Monoclinic Mo5WIr4Ni2 from first principles

Mo5WIr4Ni2 was built from Mo3Ru2Ni (P-6m2; itself made from Ru by substitution) by replacing Ru by Ir, then replacing 16.7% of the Mo by W in an ordered pattern.

The geometry is from r2SCAN (our DFT code, 500 eV cutoff) under symmetry constraints. Single-point runs followed with the hybrid HSE06 (our DFT code). Values from the machine-learned potential MACE-MPA-0 follow a separate relaxation.

Computing times, on virtual CPUs of a shared AMD EPYC server
Method | k-points | One run
r2SCAN (our DFT code) | 11×11×11 | 4.5 min on 8 CPUs
r2SCAN (VASP) | 11×11×11 | not given
HSE06 (our DFT code) | 10×10×10 | 4.2 min on 16 CPUs
MACE-MPA-0 | n/a | under 1 s on 1 CPU
One run is the wall time to compute the 12-atom cell from scratch, at fixed geometry with those k-points, plus any analysis of its bands, orbitals and charges, which differs between methods.

The properties listed below are for a state with no moment on Ni. HSE06 tends to make a metal's bands too wide and its moments too large, so a GGA is often nearer to measurement. The density of states is a broadened average over interpolated bands, and can be 20% or more from the value at the Fermi level itself.

The crystal is monoclinic (Cm). Its primitive cell in extended XYZ format, in Å:
12
Lattice="-1.3726 2.3774 0 -4.1255 -2.3818 0 2.7491 0.0022 13.1221" pbc="T T T"
Ni -2.738 -1.581 0.001
Ni 1.367 0.789 13.115
W -0.002 1.584 11.034
Mo -1.372 -0.792 11.038
Mo -4.124 -0.796 2.087
Mo -1.375 -0.794 2.091
Mo 0.003 1.586 6.562
Mo -1.374 -0.793 6.556
Ir -2.752 -1.589 4.323
Ir -1.375 0.791 4.325
Ir 1.373 0.793 8.802
Ir -1.376 0.791 8.799

Property | r2SCAN | HSE06 | MACE-MPA-0
Formation energy (eV/atom) | −0.037 | n/a | −0.071
Volume per atom (Å³) | 14.30 | n/a | 14.36
Bulk modulus (GPa) | n/a | n/a | 303
Density of states within 0.4 eV of E_F (states/eV per atom) | 0.79 | 0.63 | n/a

It has no band gap in r2SCAN, and the states at the Fermi level are mainly Mo d and Ir d. It has none in HSE06 either.

At 0 K, MACE-MPA-0 finds no imaginary vibration in a supercell of 48 atoms.